Relaxed structures: TaNb2Ru8Co

Biaxial strain was applied to TaNb2Ru8Co in the (001) plane. Positive strain is tensile. Indices refer to the conventional cell of the ordered crystal (Cm). On the hexagonal axes of the simpler crystal in which Co and Ru aren't told apart, (001) is of the type {0001}. The atoms and the rest of the lattice relaxed, so that the only stress is the imposed one.

TaNb2Ru8Co (Cm), relaxed in PBEsol (VASP):
{"group": "Cm", "cell": {"a": 9.374, "b": 5.417, "c": 6.626, "beta": 90.07}, "sites": [["Co", "2a", 0.1665, 0, 0.6668], ["Nb", "2a", 0.1665, 0.5, 0.6663], ["Nb", "2a", 0.331, 0, 0.3376], ["Ru", "2a", 0.0022, 0.5, 0.0049], ["Ru", "2a", 0.3311, 0.5, 0.3286], ["Ru", "4b", 0.0827, 0.2474, 0.3373], ["Ru", "4b", 0.2509, 0.2477, 0.9961], ["Ru", "4b", 0.4166, 0.25, 0.6665], ["Ta", "2a", 0.0026, 0, 0.996]]}

TaNb2Ru8Co (Cm), -0.5% biaxial strain in the (001) plane, relaxed in r2SCAN (VASP):
{"group": "Cm", "cell": {"a": 9.381, "b": 5.423, "c": 6.69, "beta": 90.1}, "sites": [["Co", "2a", 0.3336, 0.5, 0.333], ["Nb", "2a", 0.1686, 0.5, 0.6624], ["Nb", "2a", 0.3335, 0, 0.3338], ["Ru", "2a", 0.1689, 0, 0.6719], ["Ru", "2a", 0.4978, 0, 0.9946], ["Ru", "4b", 0.0834, 0.2499, 0.3334], ["Ru", "4b", 0.2493, 0.2525, 0.0044], ["Ru", "4b", 0.4172, 0.2528, 0.6623], ["Ta", "2a", 0.4978, 0.5, 0.004]]}

TaNb2Ru8Co (Cm), -0.5% biaxial strain in the (001) plane, relaxed in PBEsol (VASP):
{"group": "Cm", "cell": {"a": 9.327, "b": 5.39, "c": 6.648, "beta": 90.06}, "sites": [["Co", "2a", 0.3335, 0.5, 0.3332], ["Nb", "2a", 0.1688, 0.5, 0.6623], ["Nb", "2a", 0.3335, 0, 0.3337], ["Ru", "2a", 0.1689, 0, 0.6714], ["Ru", "2a", 0.4978, 0, 0.995], ["Ru", "4b", 0.0834, 0.25, 0.3335], ["Ru", "4b", 0.2491, 0.2522, 0.004], ["Ru", "4b", 0.4174, 0.2525, 0.6627], ["Ta", "2a", 0.4977, 0.5, 0.0041]]}

TaNb2Ru8Co (Cm), -1% biaxial strain in the (001) plane, relaxed in r2SCAN (VASP):
{"group": "Cm", "cell": {"a": 9.334, "b": 5.396, "c": 6.713, "beta": 90.1}, "sites": [["Co", "2a", 0.1664, 0, 0.667], ["Nb", "2a", 0.1665, 0.5, 0.6662], ["Nb", "2a", 0.3316, 0, 0.3377], ["Ru", "2a", 0.0022, 0.5, 0.0056], ["Ru", "2a", 0.3311, 0.5, 0.3278], ["Ru", "4b", 0.0828, 0.2473, 0.3378], ["Ru", "4b", 0.2507, 0.2476, 0.9954], ["Ru", "4b", 0.4166, 0.2501, 0.6666], ["Ta", "2a", 0.0019, 0, 0.9959]]}

TaNb2Ru8Co (Cm), -1% biaxial strain in the (001) plane, relaxed in PBEsol (VASP):
{"group": "Cm", "cell": {"a": 9.28, "b": 5.363, "c": 6.67, "beta": 90.06}, "sites": [["Co", "2a", 0.1665, 0, 0.6668], ["Nb", "2a", 0.1665, 0.5, 0.6663], ["Nb", "2a", 0.3314, 0, 0.3378], ["Ru", "2a", 0.0022, 0.5, 0.0053], ["Ru", "2a", 0.3312, 0.5, 0.3284], ["Ru", "4b", 0.0826, 0.2476, 0.3374], ["Ru", "4b", 0.2509, 0.2479, 0.9959], ["Ru", "4b", 0.4165, 0.25, 0.6665], ["Ta", "2a", 0.0021, 0, 0.9958]]}

TaNb2Ru8Co (Cm), -1.5% biaxial strain in the (001) plane, relaxed in r2SCAN (VASP):
{"group": "Cm", "cell": {"a": 9.287, "b": 5.369, "c": 6.736, "beta": 90.09}, "sites": [["Co", "2a", 0.3336, 0.5, 0.333], ["Nb", "2a", 0.1681, 0.5, 0.6621], ["Nb", "2a", 0.3335, 0, 0.3338], ["Ru", "2a", 0.1689, 0, 0.6725], ["Ru", "2a", 0.4978, 0, 0.994], ["Ru", "4b", 0.0834, 0.2499, 0.3334], ["Ru", "4b", 0.2493, 0.2523, 0.0047], ["Ru", "4b", 0.4173, 0.2526, 0.6621], ["Ta", "2a", 0.4982, 0.5, 0.0043]]}

TaNb2Ru8Co (Cm), -1.5% biaxial strain in the (001) plane, relaxed in PBEsol (VASP):
{"group": "Cm", "cell": {"a": 9.233, "b": 5.336, "c": 6.693, "beta": 90.05}, "sites": [["Co", "2a", 0.3335, 0.5, 0.3332], ["Nb", "2a", 0.1684, 0.5, 0.662], ["Nb", "2a", 0.3335, 0, 0.3337], ["Ru", "2a", 0.1688, 0, 0.6719], ["Ru", "2a", 0.4978, 0, 0.9944], ["Ru", "4b", 0.0835, 0.25, 0.3335], ["Ru", "4b", 0.2491, 0.2521, 0.0042], ["Ru", "4b", 0.4174, 0.2523, 0.6624], ["Ta", "2a", 0.498, 0.5, 0.0044]]}

TaNb2Ru8Co (Cm), -1.5% biaxial strain in the (001) plane, other dimensions held, relaxed in r2SCAN (VASP):
{"group": "Cm", "cell": {"a": 9.287, "b": 5.369, "c": 6.667, "beta": 90.11}, "sites": [["Co", "2a", 0.3336, 0.5, 0.3331], ["Nb", "2a", 0.1685, 0.5, 0.6622], ["Nb", "2a", 0.3335, 0, 0.3337], ["Ru", "2a", 0.1689, 0, 0.672], ["Ru", "2a", 0.4978, 0, 0.9945], ["Ru", "4b", 0.0834, 0.25, 0.3334], ["Ru", "4b", 0.2493, 0.2524, 0.0045], ["Ru", "4b", 0.4172, 0.2527, 0.6621], ["Ta", "2a", 0.498, 0.5, 0.0043]]}

TaNb2Ru8Co (Cm), -1.5% biaxial strain in the (001) plane, other dimensions held, relaxed in PBEsol (VASP):
{"group": "Cm", "cell": {"a": 9.233, "b": 5.336, "c": 6.626, "beta": 90.07}, "sites": [["Co", "2a", 0.3335, 0.5, 0.3333], ["Nb", "2a", 0.1686, 0.5, 0.6622], ["Nb", "2a", 0.3335, 0, 0.3336], ["Ru", "2a", 0.1688, 0, 0.6716], ["Ru", "2a", 0.4979, 0, 0.9948], ["Ru", "4b", 0.0835, 0.2501, 0.3335], ["Ru", "4b", 0.2492, 0.2522, 0.0041], ["Ru", "4b", 0.4173, 0.2524, 0.6624], ["Ta", "2a", 0.4978, 0.5, 0.0044]]}
